Tetragonal WMoB2 from first principles

The starting structure is that of MoB (I4_1/amd), with half of the Mo replaced by W in one ordered arrangement.

The geometry is from PBEsol (VASP, 520 eV cutoff) under symmetry constraints. Values from the machine-learned potential MACE-MPA-0 follow a separate relaxation.

Computing times, on virtual CPUs of a shared server
Method | k-points | One run
PBEsol (VASP) | 11×11×11 | 3.3 min on 1 CPU
MACE-MPA-0 | n/a | under 1 s on 1 CPU
One run is the wall time to compute the 8-atom cell from scratch, at fixed geometry with those k-points, plus any analysis of its bands, orbitals and charges, which differs between methods.

The density of states is a broadened average over interpolated bands, and can be 20% or more from the value at the Fermi level itself.

Formation energy (eV/atom): PBEsol gives −0.500, MACE-MPA-0 gives −0.448
Volume per atom (Å³): PBEsol gives 10.23, MACE-MPA-0 gives 10.47
Bulk modulus (GPa): PBEsol gives 344, MACE-MPA-0 gives 417
Density of states at E_F (states/eV per atom): PBEsol gives 0.33
Shear modulus (GPa): PBEsol gives 217, MACE-MPA-0 gives 208
Highest phonon at Γ (cm⁻¹): PBEsol gives 661, MACE-MPA-0 gives 605

It has no band gap in PBEsol, and the states at the Fermi level are mainly Mo d and W d.

At 0 K, PBEsol finds no imaginary vibration at the zone centre.

The crystal is tetragonal (I-4m2). Its primitive cell in fractional coordinates:
a, b, c = 3.113, 3.113, 8.729 Å; α, β, γ = 100.27°, 79.73°, 90°
B 0.5943 0.9057 0.8114
B 0.844 0.156 0.3121
B 0.156 0.844 0.6879
B 0.9057 0.5943 0.1886
Mo 0.6963 0.3037 0.6074
Mo 0.3037 0.6963 0.3926
W 0.4474 0.0526 0.1052
W 0.0526 0.4474 0.8948